Relaxed structures: KNa2Sc3Se6

In KNa2Sc3Se6, every K atom was replaced by Rb or Cs. Each began in the structure of KNa2Sc3Se6, and the atoms and the lattice relaxed within its symmetry.

KNa2Sc3Se6 (Cm), relaxed in AM05 (VASP):
{"group": "Cm", "cell": {"a": 6.767, "b": 11.72, "c": 7.648, "beta": 107.17}, "sites": [["K", "2a", 0.1673, 0.5, 0.0008], ["Na", "4b", 0.1671, 0.167, 0], ["Sc", "2a", 0.4988, 0, 0.494], ["Sc", "4b", 0.4973, 0.3337, 0.4934], ["Se", "2a", 0.1034, 0, 0.288], ["Se", "2a", 0.4045, 0.5, 0.6997], ["Se", "4b", 0.0921, 0.3309, 0.2883], ["Se", "4b", 0.3976, 0.1691, 0.7005]]}

RbNa2Sc3Se6 (Cm), relaxed in PBEsol (our DFT code):
{"group": "Cm", "cell": {"a": 6.764, "b": 11.712, "c": 7.724, "beta": 107.01}, "sites": [["Na", "4b", 0.1658, 0.167, 0.9998], ["Rb", "2a", 0.1656, 0.5, 0.9996], ["Sc", "2a", 0.3339, 0.5, 0.5054], ["Sc", "4b", 0.3364, 0.1661, 0.5067], ["Se", "2a", 0.2255, 0, 0.7091], ["Se", "2a", 0.4273, 0, 0.3034], ["Se", "4b", 0.2424, 0.3299, 0.7089], ["Se", "4b", 0.4381, 0.3296, 0.3024]]}

CsNa2Sc3Se6 (Cm), relaxed in PBEsol (our DFT code):
{"group": "Cm", "cell": {"a": 6.797, "b": 11.762, "c": 7.902, "beta": 106.75}, "sites": [["Cs", "2a", 0.1685, 0.5, 0.9994], ["Na", "4b", 0.1688, 0.167, 0.0015], ["Sc", "2a", 0.4999, 0, 0.495], ["Sc", "4b", 0.4966, 0.3339, 0.4934], ["Se", "2a", 0.1133, 0, 0.2964], ["Se", "2a", 0.4068, 0.5, 0.69], ["Se", "4b", 0.0901, 0.329, 0.2963], ["Se", "4b", 0.3915, 0.172, 0.6918]]}

CsNa2Sc3Se6 (Cm), relaxed in AM05 (VASP):
{"group": "Cm", "cell": {"a": 6.832, "b": 11.823, "c": 7.947, "beta": 106.7}, "sites": [["Cs", "2a", 0.1648, 0.5, 0.0008], ["Na", "4b", 0.1638, 0.167, 0.9972], ["Sc", "2a", 0.3339, 0.5, 0.5055], ["Sc", "4b", 0.3367, 0.1662, 0.5066], ["Se", "2a", 0.2198, 0, 0.7026], ["Se", "2a", 0.4277, 0, 0.312], ["Se", "4b", 0.2427, 0.329, 0.7025], ["Se", "4b", 0.4425, 0.3281, 0.3098]]}
